Magnetic moments of TmVNi3B (P6/mmm)

The starting structure is that of NdFeCo3B (P6/mmm), with Nd replaced by Tm, Co replaced by Ni, and Fe replaced by V.

Method
VASP relaxed the atoms and the lattice in PBE, with PBE PAW potentials (B, V_pv, Ni_pv, Tm_3), a 520 eV cutoff, Gaussian smearing of 0.1 eV and 6×6×4 k-points along the computed cell's own vectors. The spins are collinear and spin–orbit coupling is left out, so no moment has an orbital part. An atom's moment is the part within a sphere round it, so the atoms' moments needn't add up to the cell's.

Computing times, on virtual CPUs of a shared server
Method | k-points | Work | Runs | Total CPU time
PBE (VASP) | 6×6×4 | 1 cell of 12 atoms, relaxed | 6 | 11 h
A total includes any relaxation, mostly from another method's geometry, and further runs for band edges, spin states, other properties or references, whose cells and meshes can differ.

The 4f electrons of Tm are frozen in the core, as in Tm³⁺, so no computed moment includes theirs. By Hund's rules the free ion has 7 μB, from spin and orbit together, and a crystal's field can lower that. The PBE formation energy is against the pure elements, each relaxed by the same method, and has no fitted corrections. In a test on known compounds, such values lay typically 0.05 eV per atom from measured enthalpies, and over 0.18 in one case of ten. It doesn't show whether the crystal is stable against other compounds.

Structure
The crystal is hexagonal (P6/mmm). Its 12-atom cell in fractional coordinates:
a, b, c = 5.003, 5.003, 7.034 Å; α, β, γ = 90°, 90°, 120°
B 0.3333 0.6667 0.5
B 0.6667 0.3333 0.5
V 0.3333 0.6667 0
V 0.6667 0.3333 0
Ni 0.5 0 0.7052
Ni 0 0.5 0.7052
Ni 0.5 0.5 0.7052
Ni 0.5 0 0.2948
Ni 0 0.5 0.2948
Ni 0.5 0.5 0.2948
Tm 0 0 0
Tm 0 0 0.5

Spin moments in μB, without the 4f electrons of Tm, in the same order of atoms:
PBE: 0.00 0.00 0.00 0.00 0.00 0.00 0.00 0.00 0.00 0.00 0.00 0.00

Results
Property | Method and value
Net spin moment of the 12-atom cell, without the 4f electrons of Tm | PBE gives 0.00 μB
Formation energy | PBE gives −0.380 eV/atom
Volume | PBE gives 12.71 Å³ per atom

In PBE the state given has no atom with a moment of 0.1 μB or more, and no gap or one of under 0.1 eV. Its spins started with sizes of 2.5 μB on V and 1.5 μB on Ni. The crystal was first relaxed from a start with parallel spins, and two other patterns of signs were then tried at that geometry. Both ended with much the same moments as the first. An order that wasn't tried may lie lower. The relaxation kept the symmetry of the atoms and their starting spins. Any distortions of under 0.02 Å were then averaged out.